SnSi3S8 (C2)

SnSi3S8 was built from GeS2 (I-42d) by replacing Ge by Sn, then replacing 75% of the Sn by Si in an ordered pattern.

The geometry is from PBE (GPAW, 550 eV cutoff) under symmetry constraints. Single-point runs followed with the hybrid HSE06 (VASP). Values from the machine-learned potential PET-OMAD-S follow a separate relaxation.

Computing times, on virtual CPUs of a shared server
Method | k-points | One run
PBE (GPAW) | 4×4×3 | 3.4 min on 2 CPUs
r2SCAN (VASP) | 4×4×3 | not given
HSE06 (VASP) | 2×2×2 | not given
PET-OMAD-S | n/a | under 1 s on 1 CPU
One run is the wall time to compute the 12-atom cell from scratch, at fixed geometry with those k-points, plus any analysis of its bands, orbitals and charges, which differs between methods.

The formation energy's elemental references include the S8 molecule.

The crystal is monoclinic (C2). Its primitive cell in POSCAR format:
SnSi3S8
1.0
-2.8895 2.8842 4.4652
2.8895 -2.8842 4.4652
5.8133 5.8026 0
S Si Sn
8 3 1
Direct
0.3867 0.342 0.2699
0.8861 0.9007 0.7784
0.3389 0.8945 0.026
0.8588 0.3935 0.4897
0.842 0.8867 0.2301
0.4007 0.3861 0.7216
0.3945 0.8389 0.474
0.8935 0.3588 0.0103
0.9894 0.0103 0.0121
0.5103 0.4894 0.4879
0.4921 0.9921 0.25
0.0069 0.5069 0.75

At 0 K, PET-OMAD-S finds no imaginary vibration in a supercell of 48 atoms. Its PBE energy of mixing from SnS2 and SiS2 in the I-42d structure is −5 meV/atom.

Property | Method and value
Band gap (eV) | PBE gives 2.26, HSE06 gives 3.35
Formation energy (eV/atom) | PBE gives −0.557, PET-OMAD-S gives −0.581
Volume per atom (Å³) | PBE gives 24.96, PET-OMAD-S gives 23.36
Bulk modulus (GPa) | PET-OMAD-S gives 19
Harmonic-mean electron mass (m_e) | PBE gives 0.603

In PBE the gap is nearly direct in this ordered cell; the valence edge is mainly S p; the conduction edge is mainly S p and Sn s.